Relaxed structures from a DFT study of P on N's site in Si2CN4 (Aea2)

They can include metastable forms and reference structures, such as a clean host or a free molecule. Learned potentials proposed many of the starting structures, and made any amorphous part.

A periodic cell (C12N47PSi24, charge -1, atomic moments summing to 0.5 μB), relaxed in r2SCAN:
84
Lattice="10.9346 0 0 5.4673 -6.963 -7.2743 5.4673 6.963 -7.2743" pbc="T T T"
C 10.909 0.063 -14.433
C 16.445 -0.012 -14.336
N 14.266 1.123 -12.372
C 14.065 -0.048 -12.127
C 19.085 0.053 -11.867
N 18.919 1.245 -11.864
N 13.88 -1.209 -11.841
N 19.228 -1.145 -11.806
P 11.32 1.994 -11.538
Si 13.149 -4.17 -9.722
Si 7.68 -4.135 -9.7
Si 10.428 -2.802 -9.69
Si 15.868 -2.793 -9.717
Si 16.925 2.865 -9.699
Si 8.779 4.149 -9.695
Si 14.139 4.087 -9.712
N 16.175 -1.144 -9.502
C 16.37 0.045 -9.491
Si 11.447 2.548 -9.46
N 10.775 -1.191 -9.358
N 16.56 1.235 -9.424
N 11.64 -3.792 -8.96
N 17.117 -3.7 -8.968
N 8.915 -3.188 -8.963
N 14.358 -3.19 -8.981
C 10.954 -0.058 -9
N 7.511 3.217 -8.951
N 15.689 3.824 -8.96
N 12.998 3.098 -8.887
N 10.267 3.716 -8.914
N 11.126 1.077 -8.589
Si 5.971 -4.068 -7.293
Si 11.488 -4.142 -7.281
Si 8.732 -2.827 -7.296
Si 14.183 -2.763 -7.319
Si 7.657 2.828 -7.281
Si 10.417 4.13 -7.255
Si 15.879 4.209 -7.286
N 5.518 -5.702 -7.229
N 13.673 -1.143 -7.21
Si 13.196 2.83 -7.202
N 11.222 -5.797 -7.083
C 8.171 -0.005 -7.062
N 5.363 5.824 -7.053
N 8.379 -1.193 -7.043
C 13.676 0.049 -7.033
N 7.959 1.182 -7.03
N 10.741 5.769 -6.987
N 13.673 1.244 -6.82
N 7.526 -3.814 -6.575
N 15.7 -3.063 -6.585
N 12.983 -3.73 -6.526
N 10.238 -3.206 -6.526
N 6.15 3.222 -6.532
N 11.659 3.197 -6.494
N 8.902 3.749 -6.516
N 14.371 3.888 -6.509
Si 7.84 -4.412 -4.967
Si 4.96 -2.692 -4.861
N 4.781 -0.939 -4.899
Si 13.135 -4.073 -4.845
Si 10.354 -2.827 -4.846
Si 11.503 2.813 -4.835
Si 5.991 2.871 -4.849
Si 8.751 4.123 -4.848
Si 14.21 4.218 -4.827
C 5.205 0.169 -4.721
N 10.617 -1.174 -4.596
C 10.894 0 -4.617
N 11.161 1.176 -4.579
N 5.632 1.286 -4.475
N 11.606 -3.737 -4.099
N 8.844 -3.266 -4.107
N 3.391 -3.105 -4.1
N 7.519 3.193 -4.11
N 13.02 3.188 -4.101
N 10.266 3.763 -4.105
N 4.807 3.892 -4.102
N 8.241 -1.247 -2.212
C 2.772 0.004 -2.153
C 8.162 -0.041 -2.241
N 2.523 1.185 -2.17
N 8.081 1.163 -2.215
N 3.019 -1.175 -2.068

A periodic cell (C12N47PSi24, charge +1, atomic moments summing to 0.6 μB), relaxed in r2SCAN:
84
Lattice="10.9346 0 0 5.4673 -6.963 -7.2743 5.4673 6.963 -7.2743" pbc="T T T"
C 16.429 -0.003 -14.265
C 10.919 0.098 -14.334
N 14.149 1.037 -12.404
C 13.942 -0.128 -12.128
N 13.741 -1.276 -11.818
N 19.342 -1.091 -11.791
C 19.217 0.107 -11.844
N 19.135 1.317 -11.827
P 11.413 2.468 -11.491
Si 13.118 -4.226 -9.716
Si 7.64 -4.103 -9.718
Si 10.416 -2.865 -9.719
Si 15.82 -2.795 -9.737
Si 16.915 2.848 -9.718
Si 14.129 4.061 -9.727
Si 8.742 4.213 -9.686
N 10.831 -1.241 -9.469
N 16.143 -1.154 -9.519
C 16.369 0.03 -9.51
N 16.597 1.214 -9.448
Si 11.384 2.562 -9.318
C 10.949 -0.113 -9.086
N 11.6 -3.862 -8.964
N 17.058 -3.728 -8.972
N 8.886 -3.157 -8.991
N 14.302 -3.183 -9.005
N 7.489 3.258 -8.977
N 15.668 3.796 -8.976
N 12.972 3.073 -8.895
N 10.22 3.739 -8.894
N 11.077 1.029 -8.673
Si 14.132 -2.736 -7.36
Si 11.475 -4.16 -7.273
Si 5.965 -4.049 -7.302
Si 8.746 -2.771 -7.331
Si 7.623 2.847 -7.31
Si 15.854 4.222 -7.314
Si 13.186 2.859 -7.191
Si 10.368 4.164 -7.223
N 16.29 5.867 -7.157
N 13.708 -1.112 -7.14
C 8.171 0.029 -7.089
N 7.914 1.203 -7.078
N 11.248 -5.797 -6.962
N 8.424 -1.15 -7.045
C 13.682 0.085 -7.002
N 10.685 5.788 -6.952
N 5.551 -5.661 -6.899
N 13.663 1.28 -6.805
N 7.529 -3.763 -6.614
N 15.674 -3.012 -6.613
N 6.115 3.233 -6.551
N 12.971 -3.71 -6.535
N 10.223 -3.208 -6.536
N 11.625 3.201 -6.521
N 8.855 3.749 -6.517
N 14.343 3.943 -6.525
Si 7.974 -4.406 -5.087
Si 13.129 -4.065 -4.86
Si 10.38 -2.807 -4.862
Si 4.837 -2.701 -4.937
Si 5.955 2.804 -4.892
Si 11.467 2.822 -4.851
Si 8.684 4.06 -4.844
Si 14.194 4.234 -4.834
N 5.557 1.158 -4.667
N 10.63 -1.171 -4.58
C 5.559 -0.041 -4.607
C 10.904 0.005 -4.62
N 11.176 1.178 -4.6
N 5.563 -1.258 -4.498
N 11.604 -3.764 -4.122
N 8.87 -3.299 -4.126
N 3.351 -2.99 -4.129
N 7.474 3.078 -4.122
N 12.967 3.252 -4.112
N 10.21 3.744 -4.118
N 4.769 3.782 -4.118
N 8.217 -1.285 -2.253
C 8.149 -0.08 -2.235
C 2.765 0.05 -2.154
N 8.079 1.125 -2.161
N 2.481 1.22 -2.19
N 3.057 -1.118 -2.052

A periodic cell (C12N47PSi24, charge +2), relaxed in r2SCAN:
84
Lattice="10.9346 0 0 5.4673 -6.963 -7.2743 5.4673 6.963 -7.2743" pbc="T T T"
C 16.422 0.014 -14.327
C 11.224 -0.303 -13.996
P 11.192 1.117 -13.007
N 12.881 1.129 -12.34
C 13.455 0.014 -12.109
N 19.221 -1.22 -11.88
N 13.907 -1.056 -11.908
C 19.088 -0.022 -11.897
N 18.983 1.178 -11.868
Si 7.695 -4.179 -9.683
Si 13.139 -4.147 -9.723
Si 15.881 -2.862 -9.686
Si 10.414 -2.798 -9.723
Si 16.951 2.741 -9.737
Si 11.427 2.855 -9.728
Si 8.696 4.144 -9.71
Si 14.196 4.108 -9.71
N 11.069 1.216 -9.616
C 16.475 -0.083 -9.458
C 10.932 0.018 -9.539
N 16.603 1.113 -9.498
N 16.347 -1.28 -9.36
N 10.815 -1.178 -9.444
N 11.62 -3.797 -8.979
N 14.355 -3.188 -8.963
N 8.888 -3.136 -8.979
N 7.504 3.149 -8.959
N 12.941 3.188 -8.972
N 15.689 3.656 -8.977
N 10.219 3.802 -8.962
N 17.069 -3.895 -8.925
Si 11.467 -4.15 -7.298
Si 14.147 -2.786 -7.305
Si 8.814 -2.704 -7.326
Si 13.091 2.81 -7.295
Si 7.696 2.854 -7.28
Si 15.826 3.948 -7.325
Si 10.414 4.18 -7.292
Si 6.027 -3.946 -7.23
N 16.343 5.654 -7.202
N 13.673 -1.197 -7.051
N 8.494 -1.086 -7.071
C 13.599 0.005 -7.077
N 11.022 -5.746 -6.99
C 8.313 0.1 -7.024
N 13.523 1.207 -7.045
N 10.879 5.775 -7.04
N 8.148 1.287 -6.907
N 12.998 -3.827 -6.556
N 7.537 -3.578 -6.545
N 10.283 -3.139 -6.547
N 15.689 -3.044 -6.542
N 6.164 3.171 -6.53
N 11.589 3.159 -6.532
N 14.33 3.779 -6.543
N 8.869 3.903 -6.543
Si 13.138 -4.168 -4.876
Si 7.634 -3.978 -4.903
Si 10.434 -2.831 -4.864
Si 11.466 2.786 -4.855
Si 8.781 4.154 -4.859
Si 4.865 -2.699 -4.847
Si 6.012 2.865 -4.842
Si 14.171 4.132 -4.849
C 10.891 -0.018 -4.58
C 5.452 0.077 -4.56
N 11.063 1.176 -4.571
N 10.703 -1.209 -4.52
N 5.197 -1.101 -4.518
N 5.71 1.248 -4.533
N 11.629 -3.816 -4.124
N 6.135 -3.672 -4.139
N 8.927 -3.301 -4.098
N 3.393 -3.173 -4.114
N 12.982 3.131 -4.091
N 7.515 3.294 -4.108
N 4.78 3.832 -4.132
N 10.267 3.801 -4.102
C 8.24 -0.016 -2.278
N 8.059 1.177 -2.277
N 2.805 -1.211 -2.153
N 8.437 -1.209 -2.227
C 2.74 -0.009 -2.156
N 2.667 1.194 -2.074

A periodic cell (C12N47PSi24, charge +1, atomic moments summing to 0.6 μB), relaxed in r2SCAN:
84
Lattice="10.9346 0 0 5.4673 -6.963 -7.2743 5.4673 6.963 -7.2743" pbc="T T T"
C 16.403 0.018 -14.291
N 13.713 -1.227 -11.869
N 19.337 -1.199 -11.915
C 13.642 -0.024 -11.897
C 19.203 0 -11.89
N 13.547 1.178 -11.876
N 19.078 1.199 -11.818
Si 13.168 -4.185 -9.686
Si 7.693 -4.05 -9.695
Si 10.472 -2.805 -9.706
Si 15.845 -2.68 -9.728
Si 11.488 2.822 -9.677
Si 17.024 2.847 -9.692
Si 14.235 4.112 -9.672
Si 8.793 4.228 -9.691
N 15.87 -1.013 -9.493
C 16.349 0.094 -9.462
N 10.773 -1.17 -9.447
C 10.931 0.024 -9.444
N 11.07 1.22 -9.378
N 16.807 1.205 -9.374
N 17.2 -3.415 -8.957
N 11.685 -3.743 -8.929
N 14.425 -3.273 -8.93
N 8.983 -3.219 -8.94
N 13.018 3.139 -8.936
N 7.566 3.295 -8.926
N 15.758 3.744 -8.92
N 10.303 3.854 -8.944
P 16.241 -5.889 -8.154
Si 11.494 -4.137 -7.262
Si 6.065 -3.919 -7.327
Si 14.209 -2.855 -7.27
Si 8.8 -2.818 -7.274
Si 7.761 2.796 -7.287
Si 13.135 2.764 -7.262
Si 10.444 4.171 -7.253
Si 15.902 3.91 -7.231
C 5.44 6.677 -7.187
C 8.298 -0.01 -7.108
N 8.249 1.193 -7.125
N 11.042 -5.745 -7.037
N 8.345 -1.214 -7.042
N 13.786 -1.247 -7.041
C 13.639 -0.052 -7.044
N 13.485 1.142 -6.986
N 10.814 5.785 -6.934
N 5.39 5.569 -6.775
N 7.56 -3.79 -6.516
N 13.023 -3.839 -6.51
N 15.735 -3.154 -6.493
N 10.302 -3.138 -6.5
N 6.221 3.012 -6.515
N 11.643 3.174 -6.515
N 14.386 3.695 -6.504
N 8.921 3.802 -6.52
Si 7.707 -4.158 -4.829
Si 13.191 -4.147 -4.825
Si 4.985 -2.817 -4.815
Si 10.444 -2.796 -4.821
Si 6.048 2.763 -4.813
Si 11.482 2.842 -4.835
Si 8.741 4.143 -4.85
Si 14.247 4.13 -4.843
N 5.437 -1.219 -4.555
C 10.93 0.034 -4.569
N 10.793 -1.165 -4.532
C 5.516 -0.019 -4.542
N 5.592 1.182 -4.461
N 11.057 1.234 -4.531
N 6.183 -3.821 -4.088
N 11.671 -3.773 -4.091
N 8.927 -3.189 -4.08
N 3.457 -3.134 -4.086
N 7.573 3.116 -4.092
N 13.022 3.167 -4.101
N 4.845 3.795 -4.112
N 10.28 3.858 -4.11
N 3.026 -1.058 -2.203
C 8.153 -0.055 -2.162
C 2.678 0.09 -2.157
N 8.428 -1.227 -2.089
N 7.896 1.121 -2.149
N 2.255 1.233 -2.031

A periodic cell (C12N47PSi24, charge +1, atomic moments summing to 0.5 μB), relaxed in r2SCAN:
84
Lattice="10.9346 0 0 5.4673 -6.963 -7.2743 5.4673 6.963 -7.2743" pbc="T T T"
C 16.398 0.01 -14.311
N 13.775 -1.224 -11.89
N 19.278 -1.135 -11.873
C 13.615 -0.031 -11.908
C 19.11 0.059 -11.86
N 13.438 1.162 -11.871
N 18.974 1.258 -11.814
Si 7.652 -4.133 -9.729
Si 13.137 -4.138 -9.704
Si 10.402 -2.803 -9.705
Si 15.838 -2.789 -9.75
Si 11.43 2.827 -9.713
Si 16.935 2.809 -9.75
Si 14.178 4.142 -9.738
Si 8.7 4.169 -9.698
N 16.204 -1.178 -9.49
C 16.388 0.009 -9.526
N 16.572 1.195 -9.498
N 10.738 -1.182 -9.388
C 10.92 0.01 -9.434
N 11.1 1.201 -9.414
N 11.619 -3.787 -8.965
N 17.077 -3.715 -8.974
N 8.886 -3.203 -8.972
N 14.347 -3.148 -8.953
N 7.492 3.17 -8.965
N 12.945 3.224 -8.973
N 15.683 3.722 -8.981
N 10.217 3.8 -8.965
Si 11.487 -4.146 -7.285
Si 5.962 -3.931 -7.297
Si 8.73 -2.862 -7.298
Si 14.155 -2.69 -7.298
Si 7.674 2.745 -7.303
Si 13.117 2.898 -7.294
Si 15.89 3.949 -7.312
Si 10.36 4.165 -7.291
N 5.644 5.579 -7.201
N 13.658 -1.102 -7.1
C 8.192 -0.068 -7.074
C 13.618 0.102 -7.079
N 8.103 1.133 -7.098
C 5.377 6.726 -7.113
N 11.217 -5.781 -6.989
P 15.524 -5.736 -6.966
N 8.277 -1.269 -6.991
N 13.57 1.302 -6.998
N 10.649 5.803 -7.022
N 7.49 -3.844 -6.553
N 14.364 3.871 -6.552
N 12.996 -3.724 -6.536
N 10.236 -3.21 -6.547
N 15.715 -2.929 -6.536
N 6.138 3.019 -6.525
N 11.612 3.239 -6.543
N 8.857 3.744 -6.546
Si 7.628 -4.175 -4.861
Si 13.126 -4.083 -4.86
Si 10.366 -2.807 -4.882
Si 11.468 2.834 -4.879
Si 8.707 4.119 -4.878
Si 14.2 4.203 -4.857
Si 4.924 -2.737 -4.816
Si 5.978 2.799 -4.82
C 10.913 0.013 -4.67
N 10.681 -1.169 -4.637
N 11.142 1.197 -4.644
C 5.45 0.025 -4.462
N 5.378 -1.176 -4.393
N 5.521 1.226 -4.445
N 6.103 -3.81 -4.134
N 11.607 -3.739 -4.129
N 8.855 -3.2 -4.133
N 3.396 -3.107 -4.111
N 7.505 3.153 -4.109
N 12.982 3.215 -4.126
N 10.224 3.772 -4.131
N 4.792 3.854 -4.126
N 8.417 -1.178 -2.207
C 2.654 0.005 -2.181
C 8.238 0.012 -2.23
N 2.451 1.193 -2.168
N 8.102 1.211 -2.16
N 2.831 -1.185 -2.121

A periodic cell (C12N47PSi24, charge -3, atomic moments summing to 0.5 μB), relaxed in r2SCAN:
84
Lattice="10.9346 0 0 5.4673 -6.963 -7.2743 5.4673 6.963 -7.2743" pbc="T T T"
C 16.412 0.029 -14.311
C 20.814 -0.291 -13.415
C 19.746 -0.003 -12.414
N 19.432 1.245 -12.061
N 19.136 -1.086 -11.871
C 13.675 0.003 -11.865
N 13.824 -1.194 -11.84
N 13.549 1.201 -11.793
Si 7.716 -4.05 -9.761
Si 13.14 -4.174 -9.703
Si 10.41 -2.796 -9.736
Si 15.913 -2.846 -9.694
Si 11.44 2.827 -9.734
Si 16.985 2.812 -9.713
Si 14.208 4.094 -9.68
Si 8.746 4.213 -9.73
C 10.885 0.027 -9.533
C 16.44 -0.011 -9.454
N 10.928 1.232 -9.537
N 10.859 -1.177 -9.446
N 16.174 -1.186 -9.444
N 16.668 1.175 -9.377
N 11.633 -3.766 -8.959
N 14.388 -3.241 -8.964
N 12.974 3.089 -8.977
N 7.548 3.231 -8.959
N 10.266 3.842 -8.965
N 17.149 -3.771 -8.948
N 8.917 -3.114 -8.936
N 15.735 3.756 -8.946
P 5.542 -6.453 -7.305
Si 5.968 -4.328 -7.275
Si 11.482 -4.107 -7.277
Si 14.244 -2.891 -7.281
Si 8.728 -2.814 -7.262
N 12.902 0.895 -7.287
Si 13.036 2.597 -7.309
Si 7.704 2.848 -7.292
Si 10.418 4.17 -7.28
C 13.463 -0.167 -7.169
Si 15.741 3.944 -7.21
C 8.259 0.022 -7.057
N 8.179 1.226 -7.086
N 11.076 -5.736 -7.021
N 8.347 -1.179 -6.962
N 14.002 -1.233 -7.014
N 10.791 5.796 -7.012
N 7.531 -3.811 -6.534
N 12.974 -3.752 -6.533
N 15.748 -3.222 -6.537
N 10.262 -3.146 -6.516
N 6.199 3.125 -6.538
N 11.593 3.17 -6.54
N 14.375 3.154 -6.488
N 8.898 3.832 -6.529
N 15.392 5.315 -6.337
Si 14.303 4.353 -5.074
Si 13.272 -4.275 -4.871
Si 7.692 -4.144 -4.864
Si 4.949 -2.828 -4.882
Si 10.467 -2.832 -4.829
Si 6.007 2.829 -4.849
Si 11.538 2.869 -4.838
Si 8.751 4.146 -4.844
N 5.387 -1.205 -4.647
N 10.836 -1.191 -4.562
C 5.526 -0.008 -4.644
C 10.998 0.01 -4.593
N 5.685 1.183 -4.58
N 11.159 1.206 -4.581
N 6.183 -3.763 -4.115
N 11.68 -3.845 -4.121
N 8.927 -3.188 -4.096
N 3.429 -3.094 -4.12
N 7.546 3.158 -4.106
N 13.022 3.275 -4.133
N 4.796 3.761 -4.097
N 10.262 3.788 -4.102
N 2.936 -1.12 -2.179
C 8.156 -0.054 -2.183
C 2.802 0.081 -2.225
N 7.942 1.133 -2.209
N 2.704 1.281 -2.227
N 8.309 -1.251 -2.138

A periodic cell (C24N95PSi48), relaxed in r2SCAN:
168
Lattice="0 -13.9259 0 0 0 -14.5487 10.9346 -6.963 -7.2743" pbc="T T T"
C 10.913 -7.25 -21.523
N 10.261 -16.909 -21.072
P 10.313 -19.731 -21.019
Si 7.627 -18.094 -19.368
Si 10.376 -16.708 -19.366
Si 8.757 -9.774 -19.41
N 8.402 -8.141 -19.181
C 8.105 -6.975 -19.115
N 10.66 -15.103 -18.953
C 10.894 -13.924 -18.995
N 7.799 -5.814 -19
N 7.528 -10.731 -18.658
N 10.27 -10.136 -18.664
N 6.13 -17.667 -18.624
N 8.878 -17.164 -18.632
Si 8.71 -16.766 -16.962
Si 7.679 -11.112 -16.984
Si 4.936 -9.783 -16.968
Si 10.413 -9.778 -16.98
Si 5.973 -4.143 -16.96
C 10.929 -20.882 -16.758
C 8.178 -13.942 -16.756
N 8.311 -15.14 -16.722
N 8.04 -12.744 -16.735
N 5.296 -8.157 -16.69
N 10.77 -8.151 -16.717
C 5.435 -6.959 -16.724
N 5.568 -5.762 -16.696
N 7.492 -17.729 -16.21
N 10.229 -17.109 -16.212
N 6.162 -10.751 -16.23
N 3.423 -10.164 -16.223
N 8.899 -10.152 -16.23
N 4.762 -3.172 -16.209
Si 6.009 -11.122 -14.555
Si 8.738 -9.792 -14.553
Si 7.654 -18.083 -14.536
Si 4.92 -16.751 -14.534
Si 10.39 -16.752 -14.537
Si 0.491 -11.048 -14.517
Si 3.267 -9.821 -14.547
Si 2.237 -4.216 -14.543
N 0.163 -1.452 -14.424
N 5.296 -15.13 -14.258
N 10.764 -15.127 -14.275
C 5.467 -13.939 -14.306
C 10.933 -13.934 -14.316
N 5.64 -12.746 -14.294
N 2.872 -8.209 -14.259
N 8.359 -8.169 -14.288
C 2.803 -7.008 -14.316
C 8.194 -6.975 -14.307
N 2.744 -5.805 -14.31
N 8.031 -5.781 -14.265
N 6.139 -17.722 -13.788
N 8.875 -17.114 -13.79
N 2.043 -10.785 -13.799
N 7.521 -10.763 -13.802
N 4.783 -10.166 -13.801
N 10.252 -10.152 -13.804
N 0.69 -4.002 -13.791
N 3.4 -3.181 -13.791
Si 8.726 -16.762 -12.112
Si 2.189 -11.111 -12.113
Si 7.67 -11.117 -12.123
Si 4.934 -9.79 -12.128
Si 10.412 -9.806 -12.127
Si 0.549 -4.192 -12.087
Si 5.987 -4.15 -12.111
Si 3.263 -2.812 -12.116
N 2.888 -15.115 -11.852
C 2.725 -13.921 -11.861
C 8.209 -13.937 -11.873
N 5.313 -8.164 -11.877
C 5.46 -6.968 -11.886
N 8.379 -15.13 -11.839
N 2.567 -12.727 -11.806
N 8.043 -12.742 -11.845
N 10.812 -8.192 -11.847
N 5.605 -5.772 -11.837
N 0.191 -5.781 -11.676
N 7.502 -17.719 -11.363
N 10.236 -17.151 -11.366
N 6.153 -10.755 -11.376
N 0.688 -10.701 -11.368
N 3.418 -10.139 -11.378
N 8.89 -10.144 -11.382
N 2.058 -3.785 -11.364
N 4.779 -3.169 -11.366
Si 7.657 -18.1 -9.69
Si 10.387 -16.804 -9.691
Si 4.942 -16.738 -9.691
Si 0.521 -11.094 -9.7
Si 5.989 -11.099 -9.699
Si 3.254 -9.776 -9.703
Si 8.754 -9.81 -9.701
Si 2.216 -4.139 -9.689
C 5.47 -13.918 -9.455
N 0.153 -12.725 -9.462
C 2.744 -6.954 -9.457
C 8.244 -6.992 -9.452
N 7.984 -5.816 -9.476
N 10.773 -15.191 -9.419
N 5.314 -15.112 -9.431
N 5.628 -12.723 -9.416
N 2.887 -8.151 -9.441
N 8.504 -8.17 -9.379
N 2.603 -5.758 -9.413
N 7.499 -10.725 -8.953
N 10.236 -10.305 -8.967
N 0.696 -3.78 -8.952
N 6.154 -17.709 -8.933
N 8.88 -17.15 -8.927
N 2.035 -10.737 -8.946
N 4.769 -10.133 -8.95
N 3.427 -3.164 -8.945
Si 8.706 -16.716 -7.264
Si 2.194 -11.106 -7.273
Si 7.664 -11.088 -7.282
Si 10.453 -9.992 -7.305
Si 4.922 -9.768 -7.274
Si 0.538 -4.152 -7.281
Si 5.996 -4.134 -7.255
Si 3.267 -2.812 -7.271
N 8.199 -15.116 -7.074
C 8.126 -13.913 -7.071
N 2.875 -15.12 -7
C 2.723 -13.925 -7.038
N 2.569 -12.73 -7.015
N 8.041 -12.711 -7.013
N 5.275 -8.141 -7.008
C 5.443 -6.947 -7.03
N 0.167 -5.778 -7.024
N 5.604 -5.754 -6.992
N 7.519 -17.725 -6.498
N 0.679 -10.757 -6.518
N 6.161 -10.712 -6.525
N 3.416 -10.146 -6.517
N 8.92 -10.148 -6.539
N 2.053 -3.792 -6.532
N 4.781 -3.156 -6.513
Si 6.007 -11.084 -4.852
Si 2.213 -4.16 -4.861
Si 4.915 -16.717 -4.835
Si 0.531 -11.135 -4.846
Si 3.257 -9.795 -4.838
N 5.255 -15.086 -4.571
C 5.446 -13.898 -4.614
N 0.179 -12.764 -4.585
N 5.634 -12.708 -4.597
N 2.869 -8.175 -4.569
C 2.739 -6.977 -4.616
N 2.61 -5.779 -4.602
C 0.025 -0.033 -4.608
N 2.045 -10.774 -4.089
N 4.782 -10.131 -4.098
N 0.689 -3.833 -4.118
N 3.404 -3.176 -4.095
Si 0.559 -4.23 -2.454
Si 2.199 -11.134 -2.411
Si 3.245 -2.836 -2.414
C 2.709 -13.951 -2.167
C 0.044 -7.044 -2.202
N 0.26 -5.861 -2.197
N 2.846 -15.147 -2.145
N 2.57 -12.754 -2.124
N 0.683 -10.784 -1.661
N 2.045 -3.827 -1.666

A periodic cell (C24N95PSi48, charge +2), relaxed in r2SCAN:
168
Lattice="0 -13.9259 0 0 0 -14.5487 10.9346 -6.963 -7.2743" pbc="T T T"
N 10.896 -8.274 -21.459
N 10.201 -17.136 -21.049
Si 7.651 -18.097 -19.394
Si 10.384 -16.775 -19.36
Si 8.741 -9.812 -19.379
N 8.392 -8.178 -19.164
C 8.207 -6.987 -19.171
N 10.789 -15.16 -19.145
N 8.039 -5.794 -19.137
N 7.517 -10.77 -18.651
N 10.27 -10.169 -18.661
N 8.869 -17.129 -18.646
Si 8.721 -16.76 -16.97
Si 7.69 -11.124 -16.973
Si 4.981 -9.771 -16.992
Si 10.426 -9.799 -16.978
Si 5.989 -4.134 -16.974
N 8.342 -15.139 -16.709
C 8.191 -13.944 -16.735
N 8.034 -12.749 -16.701
N 10.795 -8.175 -16.729
N 5.249 -8.136 -16.69
C 5.411 -6.939 -16.72
N 5.551 -5.742 -16.686
N 7.503 -17.732 -16.229
N 10.246 -17.112 -16.238
N 6.185 -10.726 -16.226
N 3.487 -10.235 -16.219
N 8.909 -10.156 -16.236
N 4.795 -3.101 -16.228
C 0.331 -0.319 -14.693
Si 7.663 -18.085 -14.555
Si 10.398 -16.736 -14.565
Si 6.024 -11.085 -14.55
Si 0.567 -10.814 -14.608
Si 3.319 -9.762 -14.558
Si 8.749 -9.78 -14.563
Si 2.252 -4.123 -14.565
Si 4.952 -16.713 -14.53
N 2.872 -8.146 -14.414
C 2.788 -6.942 -14.445
N 2.698 -5.741 -14.445
N 5.291 -15.087 -14.265
N 10.767 -15.115 -14.291
C 5.46 -13.894 -14.305
C 10.928 -13.921 -14.307
N 5.599 -12.698 -14.294
N 8.357 -8.164 -14.298
C 8.192 -6.97 -14.318
N 8.026 -5.778 -14.275
N 6.151 -17.705 -13.803
N 8.883 -17.111 -13.822
N 2.05 -10.693 -13.806
N 7.535 -10.747 -13.803
N 4.805 -10.113 -13.796
N 10.265 -10.119 -13.806
N 0.717 -3.875 -13.796
N 3.427 -3.143 -13.791
Si 8.701 -16.73 -12.161
Si 2.203 -11.106 -12.123
Si 7.684 -11.104 -12.127
Si 4.947 -9.772 -12.111
Si 10.401 -9.75 -12.139
Si 0.559 -4.195 -12.095
Si 5.996 -4.143 -12.125
Si 3.27 -2.82 -12.105
N 2.566 -12.743 -11.991
C 10.893 -20.845 -11.874
N 8.266 -15.125 -11.893
C 2.711 -13.939 -11.928
C 8.169 -13.923 -11.905
N 8.07 -12.723 -11.853
N 10.756 -8.115 -11.852
C 0.014 -7.004 -11.88
C 5.451 -6.953 -11.877
N 5.603 -5.758 -11.852
N 2.835 -15.134 -11.84
N 5.292 -8.147 -11.841
N 0.177 -5.811 -11.841
N 7.523 -17.729 -11.385
N 10.242 -17.027 -11.405
N 0.681 -10.786 -11.381
N 6.167 -10.744 -11.379
N 3.423 -10.153 -11.38
N 8.899 -10.129 -11.37
N 2.071 -3.82 -11.372
N 4.792 -3.156 -11.377
Si 10.303 -16.56 -9.764
Si 7.656 -18.076 -9.71
Si 4.939 -16.734 -9.697
Si 0.531 -11.128 -9.693
Si 5.997 -11.113 -9.707
Si 3.264 -9.787 -9.699
Si 8.715 -9.777 -9.7
Si 2.222 -4.162 -9.686
N 10.437 -14.908 -9.525
C 5.469 -13.925 -9.457
C 10.855 -13.781 -9.477
C 2.744 -6.974 -9.451
C 0.011 -0.018 -9.467
N 5.316 -15.118 -9.415
N 0.163 -12.748 -9.425
N 5.623 -12.73 -9.434
N 2.883 -8.17 -9.432
N 8.352 -8.158 -9.408
C 8.167 -6.967 -9.447
N 2.603 -5.778 -9.411
N 8.017 -5.772 -9.399
N 6.152 -17.711 -8.954
N 8.89 -17.119 -8.951
N 2.049 -10.764 -8.956
N 7.518 -10.761 -8.952
N 4.784 -10.141 -8.957
N 0.701 -3.805 -8.953
N 3.425 -3.169 -8.952
N 10.246 -10.122 -8.938
Si 8.681 -16.759 -7.277
Si 2.2 -11.109 -7.276
Si 7.64 -11.136 -7.281
Si 10.382 -9.98 -7.251
Si 4.935 -9.781 -7.284
Si 5.979 -4.16 -7.283
Si 0.539 -4.149 -7.274
Si 3.265 -2.806 -7.28
N 2.886 -15.115 -6.992
N 8.346 -15.14 -6.995
C 2.728 -13.92 -7.02
C 8.188 -13.945 -7.035
N 8.041 -12.75 -7.011
N 2.568 -12.726 -6.974
N 5.32 -8.167 -6.994
C 5.455 -6.97 -7.034
N 0.152 -5.764 -6.983
N 5.595 -5.774 -7.006
N 7.499 -17.746 -6.526
N 6.144 -10.762 -6.528
N 0.684 -10.738 -6.529
N 8.881 -10.184 -6.515
N 3.416 -10.129 -6.535
N 2.057 -3.786 -6.528
N 4.784 -3.166 -6.533
Si 4.952 -16.729 -4.867
Si 0.507 -11.077 -4.862
Si 5.997 -11.108 -4.851
Si 3.281 -9.752 -4.871
Si 2.211 -4.127 -4.857
N 5.322 -15.113 -4.559
C 5.462 -13.916 -4.595
N 5.585 -12.718 -4.551
C 2.724 -6.946 -4.585
N 0.105 -12.684 -4.521
N 2.853 -8.148 -4.55
N 2.587 -5.748 -4.547
N 6.139 -17.721 -4.104
N 2.066 -10.772 -4.118
N 4.793 -10.11 -4.115
N 0.704 -3.729 -4.105
N 3.421 -3.126 -4.108
Si 2.16 -10.93 -2.444
Si 0.567 -4.063 -2.439
Si 3.31 -2.777 -2.45
N 2.931 -14.937 -2.24
C 2.477 -13.859 -2.103
N 0.327 -5.69 -2.087
N 1.896 -12.734 -1.878
N 0.736 -10.338 -1.703
N 2.043 -3.601 -1.657
P 0.239 -12.835 -1.157
